Relaxed structures: LuTaO4

A uniaxial stress strained LuTaO4 along [100]. Positive strain is tensile. The atoms and the rest of the lattice relaxed, so that the only stress is the imposed one.

LuTaO4 (P2/c), -1.5% uniaxial strain along [100], relaxed in PBE (VASP) (doubtful: this method may have relaxed the cell to another structure than the given one):
{"group": "P2/c", "cell": {"a": 4.931, "b": 5.807, "c": 5.274, "beta": 93.03}, "sites": [["Lu", "2e", 0, 0.1904, 0.75], ["O", "4g", 0.2403, 0.1145, 0.1033], ["O", "4g", 0.2837, 0.4021, 0.549], ["Ta", "2f", 0.5, 0.324, 0.25]]}

LuTaO4 (P2/c), -0.75% uniaxial strain along [100], relaxed in PBE (VASP) (doubtful: this method may have relaxed the cell to another structure than the given one):
{"group": "P2/c", "cell": {"a": 4.969, "b": 5.782, "c": 5.261, "beta": 93.15}, "sites": [["Lu", "2e", 0, 0.1926, 0.75], ["O", "4g", 0.2403, 0.1133, 0.1031], ["O", "4g", 0.2841, 0.4029, 0.548], ["Ta", "2f", 0.5, 0.3225, 0.25]]}

LuTaO4 (P2/c), +0.75% uniaxial strain along [100], relaxed in PBE (VASP) (doubtful: this method may have relaxed the cell to another structure than the given one):
{"group": "P2/c", "cell": {"a": 5.044, "b": 5.728, "c": 5.236, "beta": 93.45}, "sites": [["Lu", "2e", 0, 0.1974, 0.75], ["O", "4g", 0.2404, 0.1106, 0.1025], ["O", "4g", 0.2847, 0.4047, 0.5454], ["Ta", "2f", 0.5, 0.3194, 0.25]]}

LuTaO4 (P2/c), +1.5% uniaxial strain along [100], relaxed in PBE (VASP) (doubtful: this method may have relaxed the cell to another structure than the given one):
{"group": "P2/c", "cell": {"a": 5.081, "b": 5.702, "c": 5.223, "beta": 93.6}, "sites": [["Lu", "2e", 0, 0.1996, 0.75], ["O", "4g", 0.2405, 0.1093, 0.1022], ["O", "4g", 0.285, 0.4055, 0.5442], ["Ta", "2f", 0.5, 0.318, 0.25]]}

LuTaO4 (P2/c), +1.5% uniaxial strain along [100], other dimensions held, relaxed in PBE (VASP) (doubtful: this method may have relaxed the cell to another structure than the given one):
{"group": "P2/c", "cell": {"a": 5.081, "b": 5.754, "c": 5.249, "beta": 93.35}, "sites": [["Lu", "2e", 0, 0.1953, 0.75], ["O", "4g", 0.2399, 0.1135, 0.1037], ["O", "4g", 0.2873, 0.4023, 0.5482], ["Ta", "2f", 0.5, 0.3208, 0.25]]}
